Relaxed structures: AgAlS2

In AgAlS2, one Al atom in 9 was replaced by Sn, Hg or Pb. All runs used one cell of 36 atoms, in which the atoms and the lattice relaxed.

Sn substituting for Al in AgAlS2 (P3m1), 1 in 9, relaxed in r2SCAN:
36
Lattice="-0.0013 6.1693 6.8419 -5.3421 3.0856 -6.8417 -5.3446 -3.0856 6.8437" pbc="T T T"
Al -7.153 2.027 -3.687
Al -3.532 2.027 -3.688
Sn -5.342 5.141 -3.655
S -5.343 2.903 -2.386
Ag -5.343 3.226 0.012
Ag -7.001 6.102 0.013
Ag -3.682 6.102 0.013
S -8.757 0.94 1.687
S -1.931 0.941 1.686
S -5.344 1.024 1.792
S -7.129 4.109 1.756
S -3.559 4.109 1.756
S -5.344 7.202 1.756
Al -5.344 5.14 3.138
Al -5.343 -1.029 3.195
Al -7.085 2.044 3.155
Al -3.602 2.045 3.154
Al -8.896 5.179 3.154
Al -1.791 5.181 3.153
S -7.129 0.001 4.414
S -3.558 0.002 4.413
S -5.343 3.092 4.381
S -7.117 6.164 4.381
S -3.57 6.164 4.38
S -8.748 3.174 4.457
S -1.938 3.175 4.455
Ag -5.347 -2.91 6.842
Ag -6.97 -0.1 6.841
Ag -3.717 -0.092 6.842
Ag -5.351 3.273 6.803
Ag -6.957 6.083 6.803
Ag -3.72 6.068 6.803
S -5.345 1.198 8.528
S -7.125 4.112 8.633
S -3.566 4.112 8.633
S -5.344 3.079 11.255

Sn substituting for Al in AgAlS2 (P3m1), 1 in 9, relaxed in PBEsol:
36
Lattice="0 6.1339 6.7382 -5.3125 3.0676 -6.7387 -5.3123 -3.0675 6.7386" pbc="T T T"
Al -7.111 2.019 -3.632
Al -3.513 2.018 -3.632
Sn -5.312 5.111 -3.607
S -5.312 2.883 -2.331
Ag -5.312 3.258 0.024
Ag -6.918 6.04 0.024
Ag -3.712 6.034 0.023
S -8.692 0.927 1.622
S -1.932 0.928 1.621
S -5.312 1.026 1.731
S -7.098 4.079 1.701
S -3.527 4.08 1.701
S -5.313 7.172 1.701
Al -5.312 -1.024 3.138
Al -7.046 2.032 3.107
Al -3.577 2.032 3.106
Al -8.846 5.148 3.106
Al -5.312 5.111 3.084
Al -1.778 5.148 3.105
S -5.312 3.076 4.332
S -7.075 6.128 4.332
S -3.549 6.128 4.332
S -7.087 0.001 4.364
S -3.537 0.001 4.364
S -8.695 3.158 4.407
S -1.929 3.158 4.407
Ag -5.313 3.301 6.716
Ag -6.878 6.016 6.715
Ag -3.746 6.016 6.716
Ag -5.309 -2.837 6.754
Ag -6.878 -0.122 6.752
Ag -3.738 -0.111 6.754
S -5.311 1.208 8.36
S -7.087 4.085 8.469
S -3.537 4.085 8.469
S -5.312 3.061 11.102

Sn substituting for Al in AgAlS2 (P3m1), 1 in 9, relaxed in r2SCAN+rVV10:
36
Lattice="0.0002 6.1408 6.8214 -5.3184 3.0705 -6.8216 -5.3176 -3.0703 6.8211" pbc="T T T"
Al -7.118 2.019 -3.677
Al -3.517 2.02 -3.679
Sn -5.318 5.116 -3.644
S -5.318 2.89 -2.373
Ag -5.318 3.184 0.017
Ag -6.995 6.085 0.017
Ag -3.65 6.079 0.016
S -8.714 0.937 1.673
S -1.92 0.937 1.674
S -7.098 4.088 1.742
S -3.537 4.089 1.742
S -5.318 7.173 1.742
S -5.317 1.021 1.779
Al -7.053 2.035 3.143
Al -3.581 2.035 3.143
Al -5.317 5.116 3.124
Al -8.854 5.154 3.144
Al -1.781 5.154 3.142
Al -5.318 -1.024 3.186
S -7.096 0.003 4.404
S -3.54 0.002 4.405
S -5.317 3.079 4.369
S -8.708 3.159 4.448
S -1.927 3.159 4.448
S -7.082 6.135 4.37
S -3.552 6.136 4.369
Ag -5.317 -2.907 6.821
Ag -6.94 -0.087 6.82
Ag -3.685 -0.082 6.821
Ag -5.32 3.255 6.78
Ag -3.705 6.044 6.78
Ag -6.927 6.051 6.781
S -5.317 1.194 8.494
S -7.088 4.095 8.6
S -3.546 4.094 8.601
S -5.317 3.063 11.225

Hg substituting for Al in AgAlS2 (P3m1), 1 in 9, relaxed in r2SCAN:
{"group": "R3m", "cell": {"a": 10.679, "c": 20.505}, "sites": [["Ag", "9b", 0.0986, 0.1971, 0.8895], ["Ag", "9b", 0.1013, 0.5507, 0.8905], ["Ag", "9b", 0.1098, 0.2196, 0.5534], ["Al", "3a", 0, 0, 0.372], ["Al", "3a", 0, 0, 0.7125], ["Al", "18c", 0.0002, 0.3361, 0.0425], ["Hg", "3a", 0, 0, 0.0541], ["S", "9b", 0.0857, 0.5429, 0.7733], ["S", "9b", 0.1098, 0.2195, 0.4349], ["S", "9b", 0.1103, 0.5552, 0.4377], ["S", "9b", 0.213, 0.4259, 0.6391], ["S", "9b", 0.2199, 0.11, 0.6429], ["S", "9b", 0.2221, 0.4442, 0.9724]]}

Hg substituting for Al in AgAlS2 (P3m1), 1 in 9, relaxed in PBEsol:
{"group": "R3m", "cell": {"a": 10.611, "c": 20.185}, "sites": [["Ag", "9b", 0.0969, 0.1938, 0.8908], ["Ag", "9b", 0.098, 0.549, 0.8915], ["Ag", "9b", 0.1024, 0.2048, 0.5541], ["Al", "3a", 0, 0, 0.3708], ["Al", "3a", 0, 0, 0.7146], ["Al", "18c", 0.0006, 0.3353, 0.0425], ["Hg", "3a", 0, 0, 0.0527], ["S", "9b", 0.0873, 0.5436, 0.774], ["S", "9b", 0.1091, 0.5545, 0.4392], ["S", "9b", 0.1094, 0.2189, 0.4354], ["S", "9b", 0.2114, 0.4228, 0.6364], ["S", "9b", 0.2192, 0.1096, 0.6425], ["S", "9b", 0.2217, 0.4433, 0.97]]}

Hg substituting for Al in AgAlS2 (P3m1), 1 in 9, relaxed in r2SCAN+rVV10:
{"group": "R3m", "cell": {"a": 10.625, "c": 20.44}, "sites": [["Ag", "9b", 0.0991, 0.1981, 0.8897], ["Ag", "9b", 0.1039, 0.5519, 0.8905], ["Ag", "9b", 0.1067, 0.2134, 0.5535], ["Al", "3a", 0, 0, 0.3723], ["Al", "3a", 0, 0, 0.7128], ["Al", "18c", 0, 0.3355, 0.0426], ["Hg", "3a", 0, 0, 0.0523], ["S", "9b", 0.0866, 0.5433, 0.7735], ["S", "9b", 0.1099, 0.2197, 0.4352], ["S", "9b", 0.1099, 0.555, 0.4381], ["S", "9b", 0.2127, 0.4255, 0.6384], ["S", "9b", 0.2199, 0.11, 0.6428], ["S", "9b", 0.2219, 0.4438, 0.9722]]}

Pb substituting for Al in AgAlS2 (P3m1), 1 in 9, relaxed in r2SCAN:
{"group": "R3m", "cell": {"a": 10.745, "c": 20.488}, "sites": [["Ag", "9b", 0.0993, 0.1986, 0.5536], ["Ag", "9b", 0.0994, 0.1988, 0.8898], ["Ag", "9b", 0.1033, 0.2067, 0.2235], ["Al", "3a", 0, 0, 0.3746], ["Al", "3a", 0, 0, 0.7122], ["Al", "18c", 0.0052, 0.3347, 0.3761], ["Pb", "3a", 0, 0, 0.0466], ["S", "9b", 0.0812, 0.5406, 0.7742], ["S", "9b", 0.1102, 0.5551, 0.4379], ["S", "9b", 0.1104, 0.2208, 0.4353], ["S", "9b", 0.2096, 0.4193, 0.6365], ["S", "9b", 0.2213, 0.1107, 0.6436], ["S", "9b", 0.222, 0.4439, 0.9741]]}

Pb substituting for Al in AgAlS2 (P3m1), 1 in 9, relaxed in PBEsol:
{"group": "R3m", "cell": {"a": 10.682, "c": 20.167}, "sites": [["Ag", "9b", 0.0964, 0.1928, 0.5544], ["Ag", "9b", 0.097, 0.194, 0.8909], ["Ag", "9b", 0.1, 0.2001, 0.224], ["Al", "3a", 0, 0, 0.3746], ["Al", "3a", 0, 0, 0.712], ["Al", "18c", 0.0048, 0.3349, 0.3761], ["Pb", "3a", 0, 0, 0.0458], ["S", "9b", 0.0812, 0.5406, 0.7751], ["S", "9b", 0.1101, 0.5551, 0.4389], ["S", "9b", 0.1104, 0.2209, 0.4363], ["S", "9b", 0.2086, 0.4171, 0.6342], ["S", "9b", 0.2214, 0.4427, 0.9729], ["S", "9b", 0.2222, 0.1111, 0.642]]}

Pb substituting for Al in AgAlS2 (P3m1), 1 in 9, relaxed in r2SCAN+rVV10:
{"group": "R3m", "cell": {"a": 10.694, "c": 20.423}, "sites": [["Ag", "9b", 0.0994, 0.1989, 0.5535], ["Ag", "9b", 0.0998, 0.1995, 0.89], ["Ag", "9b", 0.1033, 0.2066, 0.2236], ["Al", "3a", 0, 0, 0.3747], ["Al", "3a", 0, 0, 0.7122], ["Al", "18c", 0.005, 0.3348, 0.376], ["Pb", "3a", 0, 0, 0.0468], ["S", "9b", 0.081, 0.5405, 0.7745], ["S", "9b", 0.1101, 0.555, 0.4381], ["S", "9b", 0.1105, 0.221, 0.4355], ["S", "9b", 0.2097, 0.4195, 0.6362], ["S", "9b", 0.2215, 0.1107, 0.6432], ["S", "9b", 0.2218, 0.4435, 0.9738]]}
